Relaxed structures: NbV2C

In NbV2C, every V atom was replaced by Zr, Mo or W. Each began in the structure of NbV2C, and the atoms and the lattice relaxed within its symmetry.

NbV2C (Cmcm), relaxed in vdW-DF3-opt1 (Quantum ESPRESSO):
{"group": "Cmcm", "cell": {"a": 3.072, "b": 8.817, "c": 6.894}, "sites": [["C", "4c", 0, 0.2406, 0.25], ["Nb", "4c", 0, 0.0434, 0.75], ["V", "8f", 0, 0.3439, 0.5566]]}

NbV2C (Cmcm), relaxed in HSE12s (our DFT code):
{"group": "Cmcm", "cell": {"a": 3.058, "b": 8.817, "c": 6.873}, "sites": [["C", "4c", 0, 0.2423, 0.25], ["Nb", "4c", 0, 0.0419, 0.75], ["V", "8f", 0, 0.3416, 0.5565]]}

NbZr2C (Cmcm), relaxed in r2SCAN+SOC (our DFT code):
{"group": "Cmcm", "cell": {"a": 3.161, "b": 10.994, "c": 7.713}, "sites": [["C", "4c", 0, 0.2635, 0.25], ["Nb", "4c", 0, 0.0967, 0.75], ["Zr", "8f", 0, 0.3584, 0.5657]]}

NbZr2C (Cmcm), relaxed in HSE12s (our DFT code):
{"group": "Cmcm", "cell": {"a": 3.145, "b": 10.955, "c": 7.712}, "sites": [["C", "4c", 0, 0.2642, 0.25], ["Nb", "4c", 0, 0.098, 0.75], ["Zr", "8f", 0, 0.3581, 0.5662]]}

NbZr2C (Cmcm), relaxed in HSE06 (our DFT code):
{"group": "Cmcm", "cell": {"a": 3.147, "b": 10.972, "c": 7.689}, "sites": [["C", "4c", 0, 0.264, 0.25], ["Nb", "4c", 0, 0.0974, 0.75], ["Zr", "8f", 0, 0.358, 0.5659]]}

NbMo2C (Cmcm), relaxed in PBEsol (our DFT code):
{"group": "Cmcm", "cell": {"a": 3.103, "b": 9.243, "c": 7.267}, "sites": [["C", "4c", 0, 0.2437, 0.25], ["Mo", "8f", 0, 0.3505, 0.5618], ["Nb", "4c", 0, 0.0613, 0.75]]}

NbMo2C (Cmcm), relaxed in r2SCAN+SOC (our DFT code):
{"group": "Cmcm", "cell": {"a": 3.128, "b": 9.283, "c": 7.321}, "sites": [["C", "4c", 0, 0.2423, 0.25], ["Mo", "8f", 0, 0.35, 0.5612], ["Nb", "4c", 0, 0.0599, 0.75]]}

NbMo2C (Cmcm), relaxed in HSE12s (our DFT code):
{"group": "Cmcm", "cell": {"a": 3.115, "b": 9.201, "c": 7.248}, "sites": [["C", "4c", 0, 0.2416, 0.25], ["Mo", "8f", 0, 0.3489, 0.5603], ["Nb", "4c", 0, 0.0581, 0.75]]}

NbMo2C (Cmcm), relaxed in HSE06 (our DFT code):
{"group": "Cmcm", "cell": {"a": 3.115, "b": 9.252, "c": 7.25}, "sites": [["C", "4c", 0, 0.2433, 0.25], ["Mo", "8f", 0, 0.3492, 0.5609], ["Nb", "4c", 0, 0.0594, 0.75]]}

NbW2C (Cmcm), relaxed in PBEsol (our DFT code):
{"group": "Cmcm", "cell": {"a": 3.083, "b": 9.315, "c": 7.359}, "sites": [["C", "4c", 0, 0.2422, 0.25], ["Nb", "4c", 0, 0.0646, 0.75], ["W", "8f", 0, 0.3531, 0.5632]]}

NbW2C (Cmcm), relaxed in vdW-DF3-opt1 (Quantum ESPRESSO):
{"group": "Cmcm", "cell": {"a": 3.092, "b": 9.324, "c": 7.394}, "sites": [["C", "4c", 0, 0.2419, 0.25], ["Nb", "4c", 0, 0.0644, 0.75], ["W", "8f", 0, 0.3535, 0.5631]]}

NbW2C (Cmcm), relaxed in r2SCAN+SOC (our DFT code):
{"group": "Cmcm", "cell": {"a": 3.102, "b": 9.331, "c": 7.415}, "sites": [["C", "4c", 0, 0.2396, 0.25], ["Nb", "4c", 0, 0.0636, 0.75], ["W", "8f", 0, 0.3528, 0.5626]]}

NbW2C (Cmcm), relaxed in HSE12s (our DFT code):
{"group": "Cmcm", "cell": {"a": 3.099, "b": 9.309, "c": 7.321}, "sites": [["C", "4c", 0, 0.2431, 0.25], ["Nb", "4c", 0, 0.062, 0.75], ["W", "8f", 0, 0.3516, 0.5621]]}

NbW2C (Cmcm), relaxed in HSE06 (our DFT code):
{"group": "Cmcm", "cell": {"a": 3.096, "b": 9.362, "c": 7.32}, "sites": [["C", "4c", 0, 0.2449, 0.25], ["Nb", "4c", 0, 0.0628, 0.75], ["W", "8f", 0, 0.3518, 0.5625]]}

NbMo2C (Cmcm), held on the lattice of NbV2C, relaxed in r2SCAN (our DFT code):
{"group": "Cmcm", "cell": {"a": 3.086, "b": 8.872, "c": 6.919}, "sites": [["C", "4c", 0, 0.2418, 0.25], ["Mo", "8f", 0, 0.352, 0.5591], ["Nb", "4c", 0, 0.0569, 0.75]]}

NbMo2C (Cmcm), held on the lattice of NbV2C, relaxed in PBEsol (our DFT code):
{"group": "Cmcm", "cell": {"a": 3.065, "b": 8.799, "c": 6.876}, "sites": [["C", "4c", 0, 0.2422, 0.25], ["Mo", "8f", 0, 0.3525, 0.5593], ["Nb", "4c", 0, 0.0578, 0.75]]}

NbMo2C (Cmcm), held on the lattice of NbV2C, relaxed in r2SCAN+SOC (our DFT code):
{"group": "Cmcm", "cell": {"a": 3.087, "b": 8.872, "c": 6.919}, "sites": [["C", "4c", 0, 0.2418, 0.25], ["Mo", "8f", 0, 0.352, 0.5591], ["Nb", "4c", 0, 0.0569, 0.75]]}

NbMo2C (Cmcm), held on the lattice of NbV2C, relaxed in HSE12s (our DFT code):
{"group": "Cmcm", "cell": {"a": 3.058, "b": 8.817, "c": 6.873}, "sites": [["C", "4c", 0, 0.2418, 0.25], ["Mo", "8f", 0, 0.3511, 0.5588], ["Nb", "4c", 0, 0.056, 0.75]]}

NbMo2C (Cmcm), held on the lattice of NbV2C, relaxed in HSE06 (our DFT code):
{"group": "Cmcm", "cell": {"a": 3.066, "b": 8.835, "c": 6.882}, "sites": [["C", "4c", 0, 0.242, 0.25], ["Mo", "8f", 0, 0.3514, 0.559], ["Nb", "4c", 0, 0.0566, 0.75]]}
